Orthorhombic NbMoGe4 from first principles

The starting structure is that of MoGe2 (Pnma), with 1/2 of the Mo replaced by Nb in one ordered arrangement.

How was it computed?
PBEsol: plane-wave DFT (GPAW), gave the structure
PET-MAD-S 1.6: machine-learned potential, relaxed for itself

Computing times, on virtual CPUs of a shared server
Method | k-points | One run
PBEsol (GPAW) | 10×4×5 | 2.1 min on 4 CPUs
r2SCAN (GPAW) | 10×4×5 | 3.4 min on 8 CPUs
PET-MAD-S 1.6 | n/a | under 1 s on 1 CPU
One run is the wall time to compute the 12-atom cell from scratch, at fixed geometry with those k-points, plus any analysis of its bands, orbitals and charges, which differs between methods.

The density of states is a broadened average over interpolated bands, and can be 20% or more from the value at the Fermi level itself.

Where are the atoms?
The crystal is orthorhombic, Pmc21 (No. 26), with a = 3.437 Å, b = 8.762 Å, c = 6.393 Å. Its sites are Ge 2b (1/2, 0.117, 0.066), 2a (0, 0.622, 0.429), 2a (0, 0.202, 0.368), 2b (1/2, 0.712, 0.136); Nb 2b (1/2, 0.422, 0.250); Mo 2a (0, 0.076, 0.750).

What does the calculation predict?
Method | Formation energy (eV/atom) | Bulk modulus (GPa) | Density of states within 0.4 eV of E_F (states/eV per atom)
PBEsol | −0.301 | n/a | 0.37
PET-MAD-S 1.6 | −0.234 | 150 | n/a

What is known of its stability?
At 0 K, PET-MAD-S 1.6 finds no imaginary vibration in a supercell of 24 atoms.